Relaxed structures: CaLaPd4Ga2

Films of CaLaPd4Ga2 with (11-20) faces were cut to different thicknesses. Each has the bulk's composition, and bare surfaces. The in-plane lattice was held at the bulk's, and all atoms relaxed.

CaLaPd4Ga2 (P-6m2), relaxed in PBEsol:
{"group": "P-6m2", "cell": {"a": 4.363, "c": 9.391}, "sites": [["Ca", "1a", 0, 0, 0], ["Ga", "2i", "2/3", "1/3", 0.2424], ["La", "1d", "1/3", "2/3", 0.5], ["Pd", "2g", 0, 0, 0.3163], ["Pd", "2h", "1/3", "2/3", 0.179]]}

The (11-20) surface of CaLaPd4Ga2 (P-6m2), 4.4 Å film, relaxed in r2SCAN:
16
Lattice="9.5731 0 0 0 7.6025 0 0 0 15.1816" pbc="T T F"
La 4.787 1.165 6.346
Ca 0 3.819 6.334
Pd 1.38 1.021 6.581
Pd 8.193 1.021 6.581
Pd 3.417 4.078 6.59
Pd 6.156 4.078 6.59
Ga 2.343 6.347 6.916
Ga 7.231 6.347 6.916
Ga 2.343 2.546 8.266
Ga 7.231 2.546 8.266
Pd 3.417 0.276 8.592
Pd 6.156 0.276 8.592
Pd 1.38 4.822 8.601
Pd 8.193 4.822 8.601
Ca 0 0.018 8.847
La 4.787 4.967 8.836

The (11-20) surface of CaLaPd4Ga2 (P-6m2), 4.4 Å film, relaxed in PBEsol:
16
Lattice="9.3908 0 0 0 7.5575 0 0 0 15.1816" pbc="T T F"
Ca 0 3.774 6.343
La 4.695 1.203 6.364
Pd 1.378 1.044 6.593
Pd 8.013 1.044 6.593
Pd 3.334 4.014 6.592
Pd 6.057 4.014 6.592
Ga 2.304 6.309 6.847
Ga 7.086 6.309 6.847
Ga 2.304 2.53 8.335
Ga 7.086 2.53 8.335
Pd 3.334 0.235 8.589
Pd 6.057 0.235 8.589
Pd 1.378 4.823 8.589
Pd 8.013 4.823 8.589
La 4.695 4.981 8.818
Ca 0 7.553 8.839

The (11-20) surface of CaLaPd4Ga2 (P-6m2), 6.5 Å film, relaxed in r2SCAN:
24
Lattice="9.5731 0 0 0 7.6025 0 0 0 17.3633" pbc="T T F"
La 4.787 1.29 6.316
Ca 0 3.698 6.435
Pd 1.857 1.226 6.605
Pd 7.716 1.226 6.605
Pd 3.038 3.856 6.613
Pd 6.535 3.856 6.613
Ga 2.344 6.339 6.65
Ga 7.229 6.339 6.65
Pd 3.332 0.023 8.682
Pd 6.241 0.023 8.682
Ca 0 0.094 8.682
Ga 2.365 2.551 8.682
Ga 7.208 2.551 8.682
La 4.787 4.965 8.682
Pd 1.475 5.08 8.682
Pd 8.098 5.08 8.682
Ga 2.344 6.339 10.714
Ga 7.229 6.339 10.714
Pd 1.857 1.226 10.758
Pd 7.716 1.226 10.758
Pd 3.038 3.856 10.75
Pd 6.535 3.856 10.75
Ca 0 3.698 10.928
La 4.787 1.29 11.048

The (11-20) surface of CaLaPd4Ga2 (P-6m2), 6.5 Å film, relaxed in PBEsol:
24
Lattice="9.3908 0 0 0 7.5575 0 0 0 17.3633" pbc="T T F"
La 4.695 1.293 6.339
Ca 0 3.681 6.427
Pd 1.79 1.225 6.606
Pd 7.601 1.225 6.606
Pd 3.044 3.83 6.61
Pd 6.347 3.83 6.61
Ga 2.305 6.299 6.662
Ga 7.086 6.299 6.662
Pd 3.257 0.038 8.682
Pd 6.133 0.038 8.682
Ca 0 0.087 8.682
Ga 2.333 2.535 8.682
Ga 7.058 2.535 8.682
La 4.695 4.949 8.682
Pd 1.452 5.014 8.682
Pd 7.939 5.014 8.682
Ga 2.305 6.299 10.701
Ga 7.086 6.299 10.701
Pd 1.79 1.225 10.758
Pd 7.601 1.225 10.758
Pd 3.044 3.83 10.754
Pd 6.347 3.83 10.754
Ca 0 3.681 10.936
La 4.695 1.293 11.024

The (11-20) surface of CaLaPd4Ga2 (P-6m2), 8.7 Å film, relaxed in r2SCAN:
32
Lattice="9.5731 0 0 0 7.6025 0 0 0 19.545" pbc="T T F"
La 4.787 1.359 6.347
Ca 0 3.688 6.497
Pd 1.912 1.231 6.574
Pd 7.661 1.231 6.574
Pd 2.962 3.856 6.587
Pd 6.611 3.856 6.587
Ga 2.364 6.338 6.65
Ga 7.209 6.338 6.65
Ca 0 0.034 8.575
La 4.787 4.996 8.588
Ga 2.347 2.544 8.707
Ga 7.226 2.544 8.707
Pd 1.574 5.077 8.749
Pd 7.999 5.077 8.749
Pd 3.189 7.593 8.729
Pd 6.384 7.593 8.729
Pd 1.574 1.275 10.796
Pd 7.999 1.275 10.796
Pd 3.189 3.792 10.816
Pd 6.384 3.792 10.816
Ga 2.347 6.345 10.838
Ga 7.226 6.345 10.838
La 4.787 1.195 10.957
Ca 0 3.835 10.97
Ga 2.364 2.537 12.895
Ga 7.209 2.537 12.895
Pd 2.962 0.055 12.958
Pd 6.611 0.055 12.958
Pd 1.912 5.032 12.971
Pd 7.661 5.032 12.971
Ca 0 7.489 13.048
La 4.787 5.16 13.198

The (11-20) surface of CaLaPd4Ga2 (P-6m2), 8.7 Å film, relaxed in PBEsol:
32
Lattice="9.3908 0 0 0 7.5575 0 0 0 19.545" pbc="T T F"
La 4.695 1.352 6.355
Ca 0 3.669 6.493
Pd 1.861 1.23 6.583
Pd 7.53 1.23 6.583
Pd 2.977 3.832 6.6
Pd 6.413 3.832 6.6
Ga 2.339 6.298 6.65
Ga 7.052 6.298 6.65
Ca 0 0.034 8.581
La 4.695 4.967 8.622
Ga 2.299 2.529 8.717
Ga 7.092 2.529 8.717
Pd 1.539 5.036 8.738
Pd 7.852 5.036 8.738
Pd 3.14 7.553 8.724
Pd 6.25 7.553 8.724
Pd 1.539 1.258 10.807
Pd 7.852 1.258 10.807
Pd 3.14 3.774 10.82
Pd 6.25 3.774 10.82
Ga 2.299 6.308 10.828
Ga 7.092 6.308 10.828
La 4.695 1.188 10.923
Ca 0 3.813 10.964
Pd 2.977 0.053 12.945
Pd 6.413 0.053 12.945
Ga 2.339 2.519 12.895
Ga 7.052 2.519 12.895
Pd 1.861 5.009 12.962
Pd 7.53 5.009 12.962
Ca 0 7.448 13.052
La 4.695 5.131 13.19

The (11-20) surface of CaLaPd4Ga2 (P-6m2), 10.9 Å film, relaxed in r2SCAN:
40
Lattice="9.5731 0 0 0 7.6025 0 0 0 21.7266" pbc="T T F"
La 4.787 1.281 6.339
Ca 0 3.723 6.487
Pd 1.875 1.236 6.554
Pd 7.698 1.236 6.554
Pd 3.102 3.869 6.597
Pd 6.471 3.869 6.597
Ga 2.378 6.347 6.625
Ga 7.195 6.347 6.625
Ca 0 0.055 8.628
Ga 2.361 2.539 8.654
Ga 7.212 2.539 8.654
La 4.787 5.017 8.702
Pd 1.599 5.08 8.697
Pd 7.974 5.08 8.697
Pd 3.158 7.597 8.731
Pd 6.415 7.597 8.731
Pd 1.707 1.249 10.863
Pd 7.866 1.249 10.863
La 4.787 1.313 10.863
Ca 0 3.741 10.863
Pd 2.931 3.781 10.863
Pd 6.642 3.781 10.863
Ga 2.275 6.325 10.863
Ga 7.298 6.325 10.863
La 4.787 5.017 13.025
Pd 1.599 5.08 13.03
Pd 7.974 5.08 13.03
Pd 3.158 7.597 12.996
Pd 6.415 7.597 12.996
Ca 0 0.055 13.099
Ga 2.361 2.539 13.073
Ga 7.212 2.539 13.073
Pd 3.102 3.869 15.13
Pd 6.471 3.869 15.13
Ga 2.378 6.347 15.102
Ga 7.195 6.347 15.102
Pd 1.875 1.236 15.173
Pd 7.698 1.236 15.173
Ca 0 3.723 15.239
La 4.787 1.281 15.388

The (11-20) surface of CaLaPd4Ga2 (P-6m2), 10.9 Å film, relaxed in PBEsol:
40
Lattice="9.3908 0 0 0 7.5575 0 0 0 21.7266" pbc="T T F"
La 4.695 1.287 6.365
Ca 0 3.695 6.491
Pd 1.822 1.226 6.576
Pd 7.569 1.226 6.576
Pd 3.111 3.845 6.63
Pd 6.28 3.845 6.63
Ga 2.355 6.302 6.64
Ga 7.035 6.302 6.64
Ca 0 0.058 8.631
Pd 3.12 0.001 8.741
Pd 6.271 0.001 8.741
Ga 2.315 2.523 8.67
Ga 7.076 2.523 8.67
Pd 1.555 5.04 8.699
La 4.695 4.996 8.747
Pd 7.835 5.04 8.699
Pd 1.664 1.241 10.863
Pd 7.726 1.241 10.863
La 4.695 1.317 10.863
Ca 0 3.713 10.863
Pd 2.886 3.768 10.863
Pd 6.504 3.768 10.863
Ga 2.207 6.29 10.863
Ga 7.183 6.29 10.863
Pd 3.12 0.001 12.985
Pd 6.271 0.001 12.985
Pd 1.555 5.04 13.028
La 4.695 4.996 12.98
Pd 7.835 5.04 13.028
Ca 0 0.058 13.095
Ga 2.315 2.523 13.057
Ga 7.076 2.523 13.057
Pd 3.111 3.845 15.097
Pd 6.28 3.845 15.097
Ga 2.355 6.302 15.086
Ga 7.035 6.302 15.086
Pd 1.822 1.226 15.151
Pd 7.569 1.226 15.151
Ca 0 3.695 15.235
La 4.695 1.287 15.362
